Relaxed structures: CdB2GeO6

In CdB2GeO6, one Cd atom in 4 was replaced by Zn, Sb or Bi. All runs used one cell of 40 atoms, in which the atoms and the lattice relaxed.

Zn substituting for Cd in CdB2GeO6 (R-3), 1 in 4, relaxed in r2SCAN:
{"group": "R-3", "cell": {"a": 9.342, "c": 15.026}, "sites": [["B", "6c", 0, 0, 0.2354], ["B", "18f", 0.0033, 0.5028, 0.7618], ["Cd", "9e", 0, 0.5, 0], ["Ge", "3b", 0, 0, 0.5], ["Ge", "9d", 0, 0.5, 0.5], ["O", "18f", 0.0092, 0.6955, 0.0956], ["O", "18f", 0.0106, 0.1929, 0.0888], ["O", "18f", 0.021, 0.1561, 0.7612], ["O", "18f", 0.0341, 0.8545, 0.5734], ["Zn", "3a", 0, 0, 0]]}

Zn substituting for Cd in CdB2GeO6 (R-3), 1 in 4, relaxed in PBEsol:
{"group": "R-3", "cell": {"a": 9.361, "c": 14.981}, "sites": [["B", "6c", 0, 0, 0.2353], ["B", "18f", 0.0034, 0.5028, 0.7618], ["Cd", "9e", 0, 0.5, 0], ["Ge", "3b", 0, 0, 0.5], ["Ge", "9d", 0, 0.5, 0.5], ["O", "18f", 0.0096, 0.6947, 0.0952], ["O", "18f", 0.0107, 0.192, 0.0886], ["O", "18f", 0.0197, 0.1558, 0.7609], ["O", "18f", 0.0333, 0.8533, 0.5738], ["Zn", "3a", 0, 0, 0]]}

Sb substituting for Cd in CdB2GeO6 (R-3), 1 in 4, relaxed in r2SCAN:
{"group": "R-3", "cell": {"a": 9.443, "c": 15.552}, "sites": [["B", "6c", 0, 0, 0.2361], ["B", "18f", 0.0026, 0.4998, 0.2358], ["Cd", "9e", 0, 0.5, 0], ["Ge", "3b", 0, 0, 0.5], ["Ge", "9d", 0, 0.5, 0.5], ["O", "18f", 0.0101, 0.6994, 0.0937], ["O", "18f", 0.0128, 0.201, 0.0946], ["O", "18f", 0.0212, 0.1556, 0.7619], ["O", "18f", 0.0326, 0.8554, 0.5716], ["Sb", "3a", 0, 0, 0]]}

Sb substituting for Cd in CdB2GeO6 (R-3), 1 in 4, relaxed in PBEsol:
{"group": "R-3", "cell": {"a": 9.466, "c": 15.476}, "sites": [["B", "6c", 0, 0, 0.2365], ["B", "18f", 0.0027, 0.4997, 0.2365], ["Cd", "9e", 0, 0.5, 0], ["Ge", "3b", 0, 0, 0.5], ["Ge", "9d", 0, 0.5, 0.5], ["O", "18f", 0.0103, 0.6983, 0.0929], ["O", "18f", 0.0134, 0.2002, 0.0936], ["O", "18f", 0.0196, 0.1551, 0.7614], ["O", "18f", 0.0317, 0.8541, 0.5723], ["Sb", "3a", 0, 0, 0]]}

Bi substituting for Cd in CdB2GeO6 (R-3), 1 in 4, relaxed in r2SCAN:
{"group": "R-3", "cell": {"a": 9.464, "c": 15.615}, "sites": [["B", "6c", 0, 0, 0.2361], ["B", "18f", 0.0036, 0.5008, 0.2353], ["Bi", "3a", 0, 0, 0], ["Cd", "9e", 0, 0.5, 0], ["Ge", "3b", 0, 0, 0.5], ["Ge", "9d", 0, 0.5, 0.5], ["O", "18f", 0.0105, 0.701, 0.0931], ["O", "18f", 0.0128, 0.2031, 0.0958], ["O", "18f", 0.0215, 0.1555, 0.762], ["O", "18f", 0.0323, 0.8557, 0.5713]]}

Bi substituting for Cd in CdB2GeO6 (R-3), 1 in 4, relaxed in PBEsol:
{"group": "R-3", "cell": {"a": 9.485, "c": 15.543}, "sites": [["B", "6c", 0, 0, 0.2365], ["B", "18f", 0.0038, 0.5009, 0.2358], ["Bi", "3a", 0, 0, 0], ["Cd", "9e", 0, 0.5, 0], ["Ge", "3b", 0, 0, 0.5], ["Ge", "9d", 0, 0.5, 0.5], ["O", "18f", 0.0108, 0.7, 0.0922], ["O", "18f", 0.0133, 0.2024, 0.0952], ["O", "18f", 0.0199, 0.155, 0.7614], ["O", "18f", 0.0312, 0.8544, 0.5719]]}
